Orthorhombic Pt2Pd2Zn from first principles

The starting structure is a calculated one from the Alexandria database (agm005811072).

Our DFT code relaxed the cell in r2SCAN, with our DFT code's soft PAW datasets, plane waves to 500 eV, Gaussian smearing of 0.1 eV. That geometry also served for RPA@r2SCAN (VASP). A copy was also relaxed with the hybrid HSE06 (our DFT code) and PBEsol (our DFT code).

Computing times, on virtual CPUs of a shared Intel Xeon server
Method | k-points | One run
r2SCAN (our DFT code) | 13×13×13 | 3.3 min on 1 CPU
PBEsol (our DFT code) | 13×13×13 | 2.4 min on 1 CPU
r2SCAN-L (VASP) | 13×13×13 | not given
r2SCAN+D3(BJ) (our DFT code) | 13×13×13 | 2.3 min on 1 CPU
HSE06 (our DFT code) | 11×11×11 | 70 s on 12 CPUs
HSE12 (our DFT code) | 11×11×11 | 59 s on 12 CPUs
RPA@r2SCAN (VASP) | n/a | not given
PBEsol+DMFT (w2dynamics) | 12×12×12 | not given
One run is the wall time to compute the 5-atom cell from scratch, at fixed geometry with those k-points, plus any analysis of its bands, orbitals and charges, which differs between methods. The RPA's time for a cell covers about twenty starts of its program, on the primitive cell and several k-meshes, which count as one run. DMFT's k-points and times are for primitive cells, which can have fewer atoms, and one run covers its bands and all the iterations of its loop.

The RPA's numerical error is about 5 meV per atom in a crystal with a clear gap and 15 in one without, or at times three times that, so it doesn't resolve smaller differences. HSE06 tends to make a metal's bands too wide and its moments too large, so a GGA is often nearer to measurement. The density of states is a broadened average over interpolated bands, and can be 20% or more from the value at the Fermi level itself.

Property | Method and value
Formation energy (eV/atom) | r2SCAN gives −0.272, HSE06 gives −0.335, PBEsol gives −0.240, RPA@r2SCAN gives −0.278
Volume per atom (Å³) | r2SCAN gives 14.76, HSE06 gives 14.77, PBEsol gives 14.47
Bulk modulus (GPa) | PBEsol gives 219
Density of states at E_F (states/eV per atom) | r2SCAN gives 0.95, HSE06 gives 0.58, PBEsol gives 1.05
Shear modulus (GPa) | PBEsol gives 62
Debye temperature from elasticity (K) | PBEsol gives 277
Highest phonon at Γ (cm⁻¹) | r2SCAN gives 209, PBEsol gives 216

It has no band gap in r2SCAN, and the states at the Fermi level are mainly Pd d and Pt d. It has none in HSE06 or HSE12 either. Dynamical mean-field theory (PBEsol+DMFT in w2dynamics; U = 5.1 eV and J = 0.7 eV on Pd d) describes the paramagnet at 600 K. Such results depend on U and J. The paramagnet is a Fermi liquid. It has a mass enhancement of 1.1 and no large unscreened d moment.

At 0 K, r2SCAN finds no imaginary vibration at the zone centre.

{"space_group": "Immm (No. 71)", "abc_angstrom": [2.778, 3.856, 13.778], "angles": [90, 90, 90], "sites": [["Zn", "2a", 0, 0, 0], ["Pd", "4i", 0, 0, 0.2], ["Pt", "4i", 0, 0, 0.4034]]}